Ca3AgIn2 (P4/mmm)

The starting structure is a calculated one from the Alexandria database (agm003437603).

How was it computed?
We optimised the atoms and lattice with plane-wave r2SCAN in our DFT code, keeping the symmetry. We then ran the hybrid HSE06 (our DFT code) on the result. For comparison we relaxed it with PBEsol (our DFT code) and the machine-learned potential PET-OMAD-S.

Computing times, on virtual CPUs of a shared AMD EPYC server
Method | k-points | One run
r2SCAN (our DFT code) | 10×10×3 | 33 s on 1 CPU
r2SCAN (VASP) | 10×10×3 | not given
PBEsol (our DFT code) | 10×10×3 | 21 s on 1 CPU
r2SCAN+SOC (our DFT code) | 10×10×3 | 95 s on 1 CPU
HSE06 (our DFT code) | 10×10×3 | 69 s on 6 CPUs
PET-OMAD-S | n/a | under 1 s on 1 CPU
One run is the wall time to compute the 6-atom cell from scratch, at fixed geometry with those k-points, plus any analysis of its bands, orbitals and charges, which differs between methods.

HSE06 tends to make a metal's bands too wide and its moments too large, so a GGA is often nearer to measurement. The density of states is a broadened average over interpolated bands, and can be 20% or more from the value at the Fermi level itself.

Where are the atoms?
data_Ca3AgIn2
_symmetry_space_group_name_H-M 'P4/mmm'
_symmetry_Int_Tables_number 123
_cell_length_a 3.785
_cell_length_b 3.785
_cell_length_c 11.399
_cell_angle_alpha 90
_cell_angle_beta 90
_cell_angle_gamma 90
loop_
_atom_site_label
_atom_site_fract_x
_atom_site_fract_y
_atom_site_fract_z
Ca1 0 0 0
Ca2 0 0 0.3433
Ag1 0.5 0.5 0.5
In1 0.5 0.5 0.1695

What is known of its stability?
At 0 K, PBEsol finds no imaginary vibration at the zone centre, though PET-OMAD-S finds a vibration that is very soft or unstable.

What does the calculation predict?
Property | r2SCAN | HSE06 | PBEsol | PET-OMAD-S
Formation energy (eV/atom) | −0.471 | n/a | −0.430 | −0.433
Volume per atom (Å³) | 27.22 | n/a | 26.26 | 26.29
Bulk modulus (GPa) | n/a | n/a | 40 | 38
Density of states at E_F (states/eV per atom) | 0.48 | 0.41 | 0.50 | n/a
Highest phonon at Γ (cm⁻¹) | n/a | n/a | 188 | 177

It has no band gap in r2SCAN. It has none in HSE06 either. With 13×13×4 k-points in place of 10×10×3, r2SCAN gives a density of states at E_F of 0.52 states/eV per atom.